Relaxed structures: TiV3Cr8

In TiV3Cr8, every Cr atom was replaced by Mn, Co, Mo or W. Each began in the structure of TiV3Cr8, and the atoms and the lattice relaxed within its symmetry.

TiV3Mn8 (P-4m2), relaxed in PBEsol (Quantum ESPRESSO):
{"group": "P-4m2", "cell": {"a": 4.617, "c": 6.523}, "sites": [["Mn", "4j", 0, 0.2479, 0.8725], ["Mn", "4k", 0.2475, 0.5, 0.6224], ["Ti", "1b", 0.5, 0.5, 0], ["V", "1d", 0, 0, 0.5], ["V", "2g", 0, 0.5, 0.2549]]}

TiV3Co8 (P-4m2), spin-polarized, unstable to distortion according to a learned potential, relaxed in PBEsol (Quantum ESPRESSO):
{"group": "P-4m2", "cell": {"a": 4.567, "c": 6.467}, "sites": [["Co", "4j", 0, 0.2477, 0.8735], ["Co", "4k", 0.248, 0.5, 0.6235], ["Ti", "1b", 0.5, 0.5, 0], ["V", "1d", 0, 0, 0.5], ["V", "2g", 0, 0.5, 0.2656]]}

TiV3Mo8 (P-4m2), spin-polarized, relaxed in PBEsol (Quantum ESPRESSO):
{"group": "P-4m2", "cell": {"a": 5.128, "c": 7.236}, "sites": [["Mo", "4j", 0, 0.2491, 0.8734], ["Mo", "4k", 0.2493, 0.5, 0.6233], ["Ti", "1b", 0.5, 0.5, 0], ["V", "1d", 0, 0, 0.5], ["V", "2g", 0, 0.5, 0.2495]]}

TiV3W8 (P-4m2), spin-polarized, relaxed in PBEsol (Quantum ESPRESSO):
{"group": "P-4m2", "cell": {"a": 5.181, "c": 7.324}, "sites": [["Ti", "1b", 0.5, 0.5, 0], ["V", "1d", 0, 0, 0.5], ["V", "2g", 0, 0.5, 0.2477], ["W", "4j", 0, 0.2494, 0.8737], ["W", "4k", 0.2495, 0.5, 0.6237]]}

TiV3Co8 (P-4m2), held on the lattice of TiV3Cr8, spin-polarized, relaxed in r2SCAN (VASP):
{"group": "P-4m2", "cell": {"a": 4.729, "c": 6.688}, "sites": [["Co", "4j", 0, 0.2508, 0.8755], ["Co", "4k", 0.2515, 0.5, 0.6256], ["Ti", "1b", 0.5, 0.5, 0], ["V", "1d", 0, 0, 0.5], ["V", "2g", 0, 0.5, 0.2676]]}

TiV3Co8 (P-4m2), held on the lattice of TiV3Cr8, spin-polarized, relaxed in PBEsol (Quantum ESPRESSO):
{"group": "P-4m2", "cell": {"a": 4.713, "c": 6.667}, "sites": [["Co", "4j", 0, 0.248, 0.8737], ["Co", "4k", 0.2489, 0.5, 0.6243], ["Ti", "1b", 0.5, 0.5, 0], ["V", "1d", 0, 0, 0.5], ["V", "2g", 0, 0.5, 0.2793]]}
